Relaxed structures: Co3S4

In Co3S4, every Co atom was replaced by Mn, Fe or Ni. Each began in the structure of Co3S4, and the atoms and the lattice relaxed within its symmetry.

Mn3S4 (Fd-3m), spin-polarized, not the ground state, relaxed in LDA (CP2K) (doubtful):
{"group": "Fd-3m", "origin": 2, "cell": {"a": 9.573}, "sites": [["Mn", "8a", 0.125, 0.125, 0.125], ["Mn", "16d", 0, 0, 0.5], ["S", "32e", 0.0102, 0.0102, 0.7398]]}
